Relaxed structures: H2VO3

The amount of Ta in H2VO3 was varied, by putting it in place of one V atom in cells of 48 and 24 atoms. In each cell the atoms and the lattice relaxed.

H2VO3 (C2/c), spin-polarized, relaxed in r2SCAN+D3(BJ):
{"group": "C2/c", "cell": {"a": 10.445, "b": 3.862, "c": 5.99, "beta": 123.99}, "sites": [["H", "8f", 0.2248, 0.1887, 0.7386], ["O", "4e", 0, 0.4944, 0.75], ["O", "8f", 0.1483, 0.0019, 0.1454], ["V", "4e", 0, 0.086, 0.25]]}

H2VO3 (C2/c), spin-polarized, relaxed in rVV10:
{"group": "C2/c", "cell": {"a": 10.597, "b": 3.908, "c": 6.085, "beta": 124.09}, "sites": [["H", "8f", 0.2242, 0.1888, 0.7382], ["O", "4e", 0, 0.4943, 0.75], ["O", "8f", 0.148, 0.0021, 0.1452], ["V", "4e", 0, 0.0862, 0.25]]}

Ta substituting for V in H2VO3 (C2/c), 12.5% Ta, spin-polarized, relaxed in r2SCAN+D3(BJ):
48
Lattice="-3.4357 -3.7644 5.0428 3.4357 -3.7644 -5.0428 7.1781 3.7644 5.0592" pbc="T T T"
V 2.577 -3.493 -3.782
O 2.777 -3.77 -1.797
H 3.263 -3.023 -1.37
V 0.862 -4.02 -1.262
V 6.183 -2.095 -1.285
O 0.866 -1.901 -1.258
H 3.697 -1.085 -1.217
O 4.203 -1.838 -0.752
O 1.069 -3.762 0.744
O 1.053 0.009 0.73
O 6.405 -1.927 0.787
H 1.562 -4.516 1.178
H 6.957 -2.686 1.192
H 1.523 -0.741 1.17
O -0.859 -5.615 1.261
O 4.448 -3.761 1.269
V -0.859 -3.503 1.261
H 1.939 -2.686 1.345
O -0.859 -1.862 1.261
Ta 4.448 -1.744 1.269
O 4.448 0.079 1.269
H 2.008 -6.391 1.359
H 7.373 -0.741 1.367
O 2.515 -5.647 1.79
O 2.491 -1.927 1.751
O 7.843 0.009 1.808
O -0.649 -3.763 3.257
O 4.693 -1.838 3.29
O 4.654 1.883 3.275
H -0.157 -3.008 3.691
H 5.147 2.633 3.709
O 2.747 -3.769 3.806
V 2.713 -2.095 3.823
O 8.03 -1.901 3.796
H 5.199 -1.085 3.754
O 2.713 -0.005 3.775
H 5.633 -3.023 3.908
H 0.313 -1.131 3.871
H 5.617 0.757 3.889
O 6.119 -3.77 4.335
O 0.806 -1.881 4.305
O 6.109 0.002 4.324
O 2.945 -1.883 5.791
H 3.452 -2.626 6.222
V 1.012 -1.73 6.312
H 3.898 -0.752 6.402
O 4.391 0.003 6.837
V 4.598 -0.255 8.842

Ta substituting for V in H2VO3 (C2/c), 12.5% Ta, spin-polarized, relaxed in rVV10:
48
Lattice="-3.4898 -3.8091 5.1139 3.4898 -3.8091 -5.1139 7.2878 3.8091 5.1283" pbc="T T T"
V 2.617 -3.533 -3.835
O 2.818 -3.819 -1.824
H 3.306 -3.061 -1.392
V 0.876 -4.072 -1.28
V 6.276 -2.119 -1.301
O 0.881 -1.925 -1.274
H 3.755 -1.103 -1.233
O 4.263 -1.865 -0.763
O 1.066 0.012 0.739
O 1.081 -3.806 0.752
O 6.505 -1.942 0.801
H 1.578 -4.569 1.192
H 7.061 -2.71 1.207
H 1.541 -0.747 1.183
O -0.872 -5.681 1.278
O 4.516 -3.81 1.286
V -0.872 -3.543 1.278
O -0.872 -1.884 1.278
Ta 4.516 -1.764 1.286
O 4.516 0.082 1.286
H 2.045 -6.466 1.384
H 1.972 -2.71 1.365
H 7.491 -0.747 1.388
O 2.556 -5.713 1.818
O 2.528 -1.942 1.77
O 7.967 0.012 1.833
O -0.664 -3.808 3.301
O 4.77 -1.865 3.335
O 4.722 1.903 3.318
H -0.168 -3.045 3.741
O 8.151 -1.925 3.846
H 5.277 -1.103 3.804
O 2.755 -0.003 3.829
H 5.219 2.663 3.756
O 2.788 -3.812 3.857
V 2.757 -2.119 3.872
H 0.324 -1.146 3.93
H 5.71 0.764 3.944
H 5.726 -3.061 3.963
O 6.215 -3.819 4.395
O 0.821 -1.906 4.367
O 6.207 0.001 4.384
O 2.987 -1.904 5.867
H 3.498 -2.657 6.302
V 1.027 -1.749 6.4
H 3.965 -0.76 6.493
O 4.462 0.003 6.934
V 4.667 -0.263 8.965

Ta substituting for V in H2VO3 (C2/c), 25% Ta, spin-polarized, relaxed in r2SCAN+D3(BJ):
24
Lattice="5.3835 -1.8614 -0.0043 1.8851 1.8588 5.098 -3.4963 -3.7189 5.1029" pbc="T T T"
O 1.072 -0.024 0.791
H 1.597 -0.797 1.149
Ta 4.488 -1.755 1.259
O 2.533 -1.912 1.736
O 4.741 -1.839 3.279
H -0.149 -2.961 3.719
H 5.236 -1.078 3.707
O 2.771 -3.723 3.833
O 2.748 0.001 3.812
V 2.737 -1.978 3.854
H 0.317 -1.111 3.99
O 0.815 -1.867 4.386
O 2.977 -1.864 5.864
H 3.491 -2.626 6.252
O 1.018 -3.646 6.383
V 1.028 -1.746 6.387
O 1.037 -0.017 6.377
H -1.394 -2.61 6.503
H 3.845 -0.822 6.455
O -0.903 -1.85 6.896
O 1.235 -1.863 8.405
V -0.718 -1.968 8.894
H 2.112 -2.918 8.99
O 2.633 -3.682 9.441

Ta substituting for V in H2VO3 (C2/c), 25% Ta, spin-polarized, relaxed in rVV10:
24
Lattice="5.4635 -1.8848 -0.0008 1.9167 1.8829 5.1693 -3.5446 -3.7646 5.1696" pbc="T T T"
O 1.097 -0.017 0.802
H 1.631 -0.796 1.166
Ta 4.561 -1.79 1.281
O 2.568 -1.928 1.763
O 4.815 -1.863 3.334
H -0.165 -2.992 3.764
H 5.309 -1.09 3.764
O 2.815 -3.766 3.884
V 2.784 -2.022 3.905
O 2.791 0.006 3.867
H 0.341 -1.121 4.041
O 0.838 -1.89 4.439
O 3.022 -1.889 5.935
H 3.545 -2.655 6.334
O 1.033 -3.694 6.472
V 1.045 -1.78 6.472
H 3.911 -0.819 6.55
O 1.051 -0.015 6.462
H -1.417 -2.637 6.598
O -0.916 -1.871 6.999
O 1.249 -1.882 8.521
V -0.725 -2.009 9.017
H 2.162 -2.952 9.118
O 2.683 -3.726 9.569
